Relaxed structures: Ta5Mo2

In Ta5Mo2, every Ta atom was replaced by V or Zr. Each began in the structure of Ta5Mo2, and the atoms and the lattice relaxed within its symmetry.

Ta5Mo2 (I4/mmm), relaxed in optB86b-vdW (VASP):
{"group": "I4/mmm", "cell": {"a": 3.239, "c": 22.886}, "sites": [["Mo", "4e", 0, 0, 0.4296], ["Ta", "2a", 0, 0, 0], ["Ta", "4e", 0, 0, 0.1385], ["Ta", "4e", 0, 0, 0.2866]]}

Ta5Mo2 (I4/mmm), relaxed in OFR2 (VASP):
{"group": "I4/mmm", "cell": {"a": 3.228, "c": 22.853}, "sites": [["Mo", "4e", 0, 0, 0.4297], ["Ta", "2a", 0, 0, 0], ["Ta", "4e", 0, 0, 0.1384], ["Ta", "4e", 0, 0, 0.2867]]}

Ta5Mo2 (I4/mmm), relaxed in HSE06 (our DFT code):
{"group": "I4/mmm", "cell": {"a": 3.234, "c": 23.044}, "sites": [["Mo", "4e", 0, 0, 0.4298], ["Ta", "2a", 0, 0, 0], ["Ta", "4e", 0, 0, 0.1369], ["Ta", "4e", 0, 0, 0.2871]]}

V5Mo2 (I4/mmm), relaxed in r2SCAN (our DFT code):
{"group": "I4/mmm", "cell": {"a": 3.035, "c": 21.069}, "sites": [["Mo", "4e", 0, 0, 0.4267], ["V", "2a", 0, 0, 0], ["V", "4e", 0, 0, 0.145], ["V", "4e", 0, 0, 0.2844]]}

V5Mo2 (I4/mmm), relaxed in PBEsol (our DFT code):
{"group": "I4/mmm", "cell": {"a": 3.012, "c": 20.929}, "sites": [["Mo", "4e", 0, 0, 0.4268], ["V", "2a", 0, 0, 0], ["V", "4e", 0, 0, 0.1451], ["V", "4e", 0, 0, 0.2845]]}

V5Mo2 (I4/mmm), relaxed in OFR2 (VASP):
{"group": "I4/mmm", "cell": {"a": 3.023, "c": 20.993}, "sites": [["Mo", "4e", 0, 0, 0.4268], ["V", "2a", 0, 0, 0], ["V", "4e", 0, 0, 0.1451], ["V", "4e", 0, 0, 0.2844]]}

V5Mo2 (I4/mmm), relaxed in HSE06 (our DFT code):
{"group": "I4/mmm", "cell": {"a": 3.041, "c": 20.626}, "sites": [["Mo", "4e", 0, 0, 0.4264], ["V", "2a", 0, 0, 0], ["V", "4e", 0, 0, 0.1458], ["V", "4e", 0, 0, 0.2835]]}

Zr5Mo2 (I4/mmm), relaxed in r2SCAN (our DFT code):
{"group": "I4/mmm", "cell": {"a": 3.382, "c": 25.258}, "sites": [["Mo", "4e", 0, 0, 0.4317], ["Zr", "2a", 0, 0, 0], ["Zr", "4e", 0, 0, 0.1267], ["Zr", "4e", 0, 0, 0.2909]]}

Zr5Mo2 (I4/mmm), relaxed in PBEsol (our DFT code):
{"group": "I4/mmm", "cell": {"a": 3.333, "c": 24.932}, "sites": [["Mo", "4e", 0, 0, 0.4319], ["Zr", "2a", 0, 0, 0], ["Zr", "4e", 0, 0, 0.1282], ["Zr", "4e", 0, 0, 0.2907]]}

Zr5Mo2 (I4/mmm), relaxed in optB86b-vdW (VASP):
{"group": "I4/mmm", "cell": {"a": 3.353, "c": 25.068}, "sites": [["Mo", "4e", 0, 0, 0.4318], ["Zr", "2a", 0, 0, 0], ["Zr", "4e", 0, 0, 0.1282], ["Zr", "4e", 0, 0, 0.2907]]}

Zr5Mo2 (I4/mmm), relaxed in OFR2 (VASP):
{"group": "I4/mmm", "cell": {"a": 3.353, "c": 25.133}, "sites": [["Mo", "4e", 0, 0, 0.432], ["Zr", "2a", 0, 0, 0], ["Zr", "4e", 0, 0, 0.1273], ["Zr", "4e", 0, 0, 0.2909]]}

Zr5Mo2 (I4/mmm), relaxed in HSE06 (our DFT code):
{"group": "I4/mmm", "cell": {"a": 3.376, "c": 25.34}, "sites": [["Mo", "4e", 0, 0, 0.4316], ["Zr", "2a", 0, 0, 0], ["Zr", "4e", 0, 0, 0.1249], ["Zr", "4e", 0, 0, 0.2905]]}

V5Mo2 (I4/mmm), held on the lattice of Ta5Mo2, relaxed in r2SCAN (our DFT code):
{"group": "I4/mmm", "cell": {"a": 3.24, "c": 22.986}, "sites": [["Mo", "4e", 0, 0, 0.4278], ["V", "2a", 0, 0, 0], ["V", "4e", 0, 0, 0.1407], ["V", "4e", 0, 0, 0.285]]}

V5Mo2 (I4/mmm), held on the lattice of Ta5Mo2, relaxed in PBEsol (our DFT code):
{"group": "I4/mmm", "cell": {"a": 3.222, "c": 22.755}, "sites": [["Mo", "4e", 0, 0, 0.4277], ["V", "2a", 0, 0, 0], ["V", "4e", 0, 0, 0.141], ["V", "4e", 0, 0, 0.2848]]}

V5Mo2 (I4/mmm), held on the lattice of Ta5Mo2, relaxed in OFR2 (VASP):
{"group": "I4/mmm", "cell": {"a": 3.228, "c": 22.856}, "sites": [["Mo", "4e", 0, 0, 0.4278], ["V", "2a", 0, 0, 0], ["V", "4e", 0, 0, 0.141], ["V", "4e", 0, 0, 0.285]]}

V5Mo2 (I4/mmm), held on the lattice of Ta5Mo2, relaxed in HSE06 (our DFT code):
{"group": "I4/mmm", "cell": {"a": 3.234, "c": 23.041}, "sites": [["Mo", "4e", 0, 0, 0.428], ["V", "2a", 0, 0, 0], ["V", "4e", 0, 0, 0.1402], ["V", "4e", 0, 0, 0.2848]]}
